Tetragonal Ca3Mg2 from first principles

This crystal was derived from Sr3Hg2 (P4/mbm) by replacing Sr by Ca, then replacing Hg by Mg.

The DFT code relaxed the cell in PBE, with the DFT code's soft PAW datasets, plane waves to 420 eV, Gaussian smearing of 0.1 eV. A copy was also relaxed with the machine-learned potential SevenNet-l3i5.

Computing times, on virtual CPUs of a shared Intel Xeon (Granite Rapids) server
Method | k-points | One run
PBE | 4×4×8 | 36 s on 1 CPU
SevenNet-l3i5 | n/a | under 1 s on 1 CPU
One run is the wall time to compute the 10-atom cell from scratch, at fixed geometry with those k-points, plus any analysis of its bands, orbitals and charges, which differs between methods.

A machine-learned potential finds that this structure, once disturbed, distorts and gains at least 24 meV per atom. The density of states is a broadened average over interpolated bands, and can be 20% or more from the value at the Fermi level itself.

The crystal is tetragonal (P4/mbm). Its primitive cell in POSCAR format:
Ca3Mg2
1.0
0 -6.3538 6.3538
0 6.3538 6.3538
-4.3139 0 0
Ca Mg
6 4
Direct
0.5 0.5 0
0 0 0
0.8318 0.3318 0.5
0.6682 0.8318 0.5
0.1682 0.6682 0.5
0.3318 0.1682 0.5
0.6251 0.1251 0
0.8749 0.6251 0
0.1251 0.3749 0
0.3749 0.8749 0

Property | PBE | SevenNet-l3i5
Formation energy (eV/atom) | −0.034 | −0.034
Volume per atom (Å³) | 34.83 | 34.63
Bulk modulus (GPa) | 23 | 25
Density of states at E_F (states/eV per atom) | 0.99 | n/a
Shear modulus (GPa) | 9 | 10
Debye temperature from elasticity (K) | 240 | 253
Highest phonon at Γ (cm⁻¹) | 213 | 210

It has no band gap in PBE.

At 0 K, PBE finds no imaginary vibration at the zone centre, though SevenNet-l3i5 finds it unstable, with imaginary vibration in a supercell of 40 atoms (down to 77i cm⁻¹).